Relaxed structures: YZn2Ga2

In YZn2Ga2, a fraction x of the Ga atoms was replaced by Al. Every composition used one cell of 10 atoms with 4 of these sites, and the atoms and the lattice relaxed.

YZn2Ga2 (Fmmm), relaxed in BLYP (VASP):
{"group": "Fmmm", "cell": {"a": 5.96, "b": 6.009, "c": 11.011}, "sites": [["Ga", "8f", 0.25, 0.25, 0.25], ["Y", "4a", 0, 0, 0], ["Zn", "8i", 0, 0, 0.3903]]}

YZn2Ga2 (Fmmm), relaxed in OFR2 (VASP):
{"group": "Fmmm", "cell": {"a": 5.691, "b": 5.723, "c": 10.701}, "sites": [["Ga", "8f", 0.25, 0.25, 0.25], ["Y", "4a", 0, 0, 0], ["Zn", "8i", 0, 0, 0.3904]]}

YZn2Ga2 (Fmmm), relaxed in r2SCAN+rVV10 (our DFT code):
{"group": "Fmmm", "cell": {"a": 5.719, "b": 5.756, "c": 10.744}, "sites": [["Ga", "8f", 0.25, 0.25, 0.25], ["Y", "4a", 0, 0, 0], ["Zn", "8i", 0, 0, 0.3904]]}

YZn2Ga2 (Fmmm), relaxed in HSE06 (our DFT code):
{"group": "Fmmm", "cell": {"a": 5.769, "b": 5.806, "c": 10.93}, "sites": [["Ga", "8f", 0.25, 0.25, 0.25], ["Y", "4a", 0, 0, 0], ["Zn", "8i", 0, 0, 0.391]]}

YZn2Ga2 (Fmmm), relaxed in HSE12 (our DFT code):
{"group": "Fmmm", "cell": {"a": 5.756, "b": 5.794, "c": 10.944}, "sites": [["Ga", "8f", 0.25, 0.25, 0.25], ["Y", "4a", 0, 0, 0], ["Zn", "8i", 0, 0, 0.3911]]}

YZn2Ga2 (Fmmm), relaxed in LDA (CP2K):
{"group": "Fmmm", "cell": {"a": 5.652, "b": 5.678, "c": 10.592}, "sites": [["Ga", "8f", 0.25, 0.25, 0.25], ["Y", "4a", 0, 0, 0], ["Zn", "8i", 0, 0, 0.3905]]}

Y2Zn4AlGa3 (C222), relaxed in PBEsol (our DFT code):
{"group": "C222", "cell": {"a": 5.726, "b": 10.779, "c": 5.699}, "sites": [["Al", "2b", 0, 0.5, 0], ["Ga", "2a", 0, 0, 0], ["Ga", "2c", 0, 0.5, 0.5], ["Ga", "2d", 0, 0, 0.5], ["Y", "4k", 0.25, 0.25, 0.7497], ["Zn", "8l", 0.2497, 0.1411, 0.2506]]}

Y2Zn4AlGa3 (C222), relaxed in r2SCAN+rVV10 (our DFT code):
{"group": "C222", "cell": {"a": 5.744, "b": 10.807, "c": 5.714}, "sites": [["Al", "2b", 0, 0.5, 0], ["Ga", "2a", 0, 0, 0], ["Ga", "2c", 0, 0.5, 0.5], ["Ga", "2d", 0, 0, 0.5], ["Y", "4k", 0.25, 0.25, 0.7498], ["Zn", "8l", 0.2497, 0.1409, 0.2506]]}

YZn2AlGa (F222), relaxed in r2SCAN (our DFT code):
{"group": "F222", "cell": {"a": 5.723, "b": 5.749, "c": 10.917}, "sites": [["Al", "4d", 0.25, 0.25, 0.75], ["Ga", "4c", 0.25, 0.25, 0.25], ["Y", "4a", 0, 0, 0], ["Zn", "8g", 0, 0, 0.3914]]}

YZn2AlGa (F222), relaxed in PBEsol (our DFT code):
{"group": "F222", "cell": {"a": 5.689, "b": 5.711, "c": 10.851}, "sites": [["Al", "4d", 0.25, 0.25, 0.75], ["Ga", "4c", 0.25, 0.25, 0.25], ["Y", "4a", 0, 0, 0], ["Zn", "8g", 0, 0, 0.3916]]}

YZn2AlGa (F222), relaxed in BLYP (VASP):
{"group": "F222", "cell": {"a": 5.875, "b": 5.915, "c": 11.159}, "sites": [["Al", "4d", 0.25, 0.25, 0.75], ["Ga", "4c", 0.25, 0.25, 0.25], ["Y", "4a", 0, 0, 0], ["Zn", "8g", 0, 0, 0.3912]]}

YZn2AlGa (F222), relaxed in OFR2 (VASP):
{"group": "F222", "cell": {"a": 5.675, "b": 5.698, "c": 10.858}, "sites": [["Al", "4d", 0.25, 0.25, 0.75], ["Ga", "4c", 0.25, 0.25, 0.25], ["Y", "4a", 0, 0, 0], ["Zn", "8g", 0, 0, 0.3915]]}

YZn2AlGa (F222), relaxed in r2SCAN+rVV10 (our DFT code):
{"group": "F222", "cell": {"a": 5.702, "b": 5.729, "c": 10.883}, "sites": [["Al", "4d", 0.25, 0.25, 0.75], ["Ga", "4c", 0.25, 0.25, 0.25], ["Y", "4a", 0, 0, 0], ["Zn", "8g", 0, 0, 0.3914]]}

YZn2AlGa (F222), relaxed in HSE06 (our DFT code):
{"group": "F222", "cell": {"a": 5.748, "b": 5.777, "c": 11.045}, "sites": [["Al", "4d", 0.25, 0.25, 0.75], ["Ga", "4c", 0.25, 0.25, 0.25], ["Y", "4a", 0, 0, 0], ["Zn", "8g", 0, 0, 0.3918]]}

YZn2AlGa (F222), relaxed in HSE12 (our DFT code):
{"group": "F222", "cell": {"a": 5.738, "b": 5.768, "c": 11.057}, "sites": [["Al", "4d", 0.25, 0.25, 0.75], ["Ga", "4c", 0.25, 0.25, 0.25], ["Y", "4a", 0, 0, 0], ["Zn", "8g", 0, 0, 0.3919]]}

YZn2AlGa (F222), relaxed in LDA (CP2K):
{"group": "F222", "cell": {"a": 5.627, "b": 5.644, "c": 10.73}, "sites": [["Al", "4d", 0.25, 0.25, 0.75], ["Ga", "4c", 0.25, 0.25, 0.25], ["Y", "4a", 0, 0, 0], ["Zn", "8g", 0, 0, 0.3915]]}

Y2Zn4Al3Ga (C222), relaxed in PBEsol (our DFT code):
{"group": "C222", "cell": {"a": 5.719, "b": 10.877, "c": 5.702}, "sites": [["Al", "2b", 0, 0.5, 0], ["Al", "2c", 0, 0.5, 0.5], ["Al", "2d", 0, 0, 0.5], ["Ga", "2a", 0, 0, 0], ["Y", "4k", 0.25, 0.25, 0.7506], ["Zn", "8l", 0.25, 0.3582, 0.2498]]}

Y2Zn4Al3Ga (C222), relaxed in r2SCAN+rVV10 (our DFT code):
{"group": "C222", "cell": {"a": 5.736, "b": 10.91, "c": 5.716}, "sites": [["Al", "2b", 0, 0.5, 0], ["Al", "2c", 0, 0.5, 0.5], ["Al", "2d", 0, 0, 0.5], ["Ga", "2a", 0, 0, 0], ["Y", "4k", 0.25, 0.25, 0.7505], ["Zn", "8l", 0.2499, 0.3584, 0.2498]]}

YZn2Al2 (Fmmm), relaxed in r2SCAN (our DFT code):
{"group": "Fmmm", "cell": {"a": 5.744, "b": 5.763, "c": 10.961}, "sites": [["Al", "8f", 0.25, 0.25, 0.25], ["Y", "4a", 0, 0, 0], ["Zn", "8i", 0, 0, 0.3916]]}

YZn2Al2 (Fmmm), relaxed in r2SCAN+rVV10 (our DFT code):
{"group": "Fmmm", "cell": {"a": 5.727, "b": 5.746, "c": 10.932}, "sites": [["Al", "8f", 0.25, 0.25, 0.25], ["Y", "4a", 0, 0, 0], ["Zn", "8i", 0, 0, 0.3917]]}

YZn2Al2 (Fmmm), relaxed in LDA (CP2K):
{"group": "Fmmm", "cell": {"a": 5.648, "b": 5.661, "c": 10.771}, "sites": [["Al", "8f", 0.25, 0.25, 0.25], ["Y", "4a", 0, 0, 0], ["Zn", "8i", 0, 0, 0.3916]]}
